Relaxed structures: BaFe2TiO6

In BaFe2TiO6, every Ba atom was replaced by Ca, Sr or Pb. Each began in the structure of BaFe2TiO6, and the atoms and the lattice relaxed within its symmetry.

PbFe2TiO6 (R3), held on the lattice of BaFe2TiO6, spin-polarized, relaxed in PBEsol (VASP):
{"group": "R3", "cell": {"a": 5.31, "c": 14.228}, "sites": [["Fe", "3a", 0, 0, 0.251], ["Fe", "3a", 0, 0, 0.7414], ["O", "9b", 0.0059, 0.3364, 0.3407], ["O", "9b", 0.0237, 0.5672, 0.5182], ["Pb", "3a", 0, 0, 0.4798], ["Ti", "3a", 0, 0, 0.9512]]}
